Crystal record: HgSnAs2 (R3m)

This crystal was built from HgGeAs2 (R3m; itself made from GaAs by substitution) by replacing Ge by Sn.

Structure relaxed by PBEsol in the program GPAW. Relaxed separately: the machine-learned potential PET-OMAD-S.

Computing times, on virtual CPUs of a shared server
Method | k-points | One run
PBEsol (GPAW) | 11×11×11 | 3.4 min on 6 CPUs
PET-OMAD-S | n/a | under 1 s on 1 CPU
One run is the wall time to compute the 4-atom cell from scratch, at fixed geometry with those k-points, plus any analysis of its bands, orbitals and charges, which differs between methods.

The density of states is a broadened average over interpolated bands, and can be 20% or more from the value at the Fermi level itself. The Fermi velocity is from interpolated bands, which at times puts it 10 to 20% too low.

data_HgSnAs2
_symmetry_space_group_name_H-M 'R3m'
_symmetry_Int_Tables_number 160
_cell_length_a 4.344
_cell_length_b 4.344
_cell_length_c 20.899
_cell_angle_alpha 90
_cell_angle_beta 90
_cell_angle_gamma 120
loop_
_atom_site_label
_atom_site_fract_x
_atom_site_fract_y
_atom_site_fract_z
Sn1 0 0 0.5067
As1 0 0 0.1221
As2 0 0 0.6309
Hg1 0 0 0.9902

Property | PBEsol | PET-OMAD-S
Formation energy (eV/atom) | 0.037 | 0.041
Volume per atom (Å³) | 28.46 | 28.35
Bulk modulus (GPa) | n/a | 51
Density of states at E_F (states/eV per atom) | 0.22 | n/a
Mean Fermi velocity (10⁵ m/s) | 4.6 | n/a

It has no band gap in PBEsol.

At 0 K, PET-OMAD-S finds a vibration that is very soft or unstable. In PBEsol it is unstable against its elements.